Cubic Sr4V3RuO12 from first principles

The starting structure is that of Sr4MoFe3O12 (Im-3m), with Fe replaced by V, and Mo replaced by Ru.

VASP relaxed the atoms and the lattice in PBE+U, with PBE PAW potentials (O, V_pv, Sr_sv, Ru_pv), a 520 eV cutoff, Gaussian smearing of 0.05 eV, U = 3.25 eV on V d and 4×4×4 k-points along the computed cell's own vectors. r2SCAN was run once at that geometry, with no U, from the same starting spins. The spins are collinear and spin–orbit coupling is left out, so no moment has an orbital part. An atom's moment is the part within a sphere round it, so the atoms' moments needn't add up to the cell's. In a test, such moments on V to Ni lay typically 0.2 to 0.4 μB from measured ordered moments. In a test, a search of spin orders like the one below ended with antiparallel spins for three in four known antiferromagnets, and with parallel ones for seven in eight ferromagnets.

Computing times, on virtual CPUs of a shared server
Method | k-points | Work | Runs | Total CPU time
PBE+U (VASP) | 4×4×4 | 1 cell of 20 atoms, relaxed | 6 | 9.5 h
r2SCAN (VASP) | 4×4×4 | 1 cell of 20 atoms, fixed geometry | 1 | 25 min
A total includes any relaxation, mostly from another method's geometry, and further runs for band edges, spin states, other properties or references, whose cells and meshes can differ.

In a metal, r2SCAN tends to overstate moments. The PBE+U formation energy is against the pure elements, each relaxed by the same method but with no U on V. It includes the fitted corrections of Wang et al. (2021) that the Materials Project uses: −0.687 eV for each O and −1.700 eV for each V. In a test on known compounds, such values lay typically 0.05 eV per atom from measured enthalpies, and over 0.18 in one case of ten. It doesn't show whether the crystal is stable against other compounds.

The crystal is cubic, Im-3m (No. 229), with a = 7.835 Å. These and the sites are of the conventional cell, and the computed one has 20 atoms.

Element | Site | Position | Spin moment in PBE+U (μB) | Spin moment in r2SCAN (μB)
O | 12e | 0, 0, 0.2545 | −0.08 | −0.07
O | 12d | 0, 1/4, 1/2 | −0.04 | −0.04
V | 6b | 0, 0, 1/2 | 0.95 | 0.90
Sr | 8c | 1/4, 1/4, 1/4 | 0.00 | 0.00
Ru | 2a | 0, 0, 0 | −1.13 | −1.12

Net spin moment of the 20-atom cell: PBE+U gives 1.00 μB, r2SCAN gives 1.00 μB
Formation energy: PBE+U gives −2.745 eV/atom
Volume: PBE+U gives 12.02 Å³ per atom

In PBE+U the state given has antiparallel spins that don't cancel, and no gap or one of under 0.1 eV. Its spins started with sizes of 3 μB on V and 2 μB on Ru. The crystal was first relaxed from a start with parallel spins, and two other patterns of signs were then tried at that geometry. The first state is the one given. The nearest other had antiparallel spins that don't cancel, with a net moment of 0.72 μB for this cell, and lay 57 meV per atom of Ru or V above it. An order that wasn't tried may lie lower. The relaxation kept the symmetry of the atoms and their starting spins. Any distortions of under 0.02 Å were then averaged out.